Orthorhombic La4Pd3Li from first principles

La4Pd3Li was built from La4Au3Zn (Pmm2) by replacing Zn by Li, then replacing Au by Pd.

Structure relaxed by r2SCAN in our DFT code. Also run on that structure: the hybrid HSE06 (our DFT code). Relaxed separately: PBEsol (our DFT code) and the machine-learned potential PET-OMAD-S.

Computing times, on virtual CPUs of a shared Intel Xeon server
Method | k-points | One run
r2SCAN (our DFT code) | 10×9×4 | 3.8 min on 2 CPUs
r2SCAN (VASP) | 10×9×4 | not given
PBEsol (our DFT code) | 10×9×4 | 2 min on 2 CPUs
HSE06 (our DFT code) | 8×7×3 | 4.2 min on 6 CPUs
PET-OMAD-S | n/a | under 1 s on 1 CPU
One run is the wall time to compute the 8-atom cell from scratch, at fixed geometry with those k-points, plus any analysis of its bands, orbitals and charges, which differs between methods.

HSE06 tends to make a metal's bands too wide and its moments too large, so a GGA is often nearer to measurement. The density of states is a broadened average over interpolated bands, and can be 20% or more from the value at the Fermi level itself.

Orthorhombic, Pmm2 (No. 25), with a = 4.012 Å, b = 4.793 Å, c = 10.996 Å
Li 1d (1/2, 1/2, 0.0726)
La 1a (0, 0, 0.0003), 1b (0, 1/2, 0.2868), 1c (1/2, 0, 0.5002), 1d (1/2, 1/2, 0.7627)
Pd 1a (0, 0, 0.7185), 1b (0, 1/2, 0.5480), 1c (1/2, 0, 0.2124)

Formation energy (eV/atom): r2SCAN gives −0.587, PBEsol gives −0.520, PET-OMAD-S gives −0.596
Volume per atom (Å³): r2SCAN gives 26.43, PBEsol gives 25.15, PET-OMAD-S gives 25.17
Bulk modulus (GPa): PET-OMAD-S gives 51
Density of states at E_F (states/eV per atom): r2SCAN gives 0.86, HSE06 gives 0.70, PBEsol gives 0.95

It has no band gap in r2SCAN. It has none in HSE06 either.

At 0 K, PET-OMAD-S finds no imaginary vibration in a supercell of 64 atoms.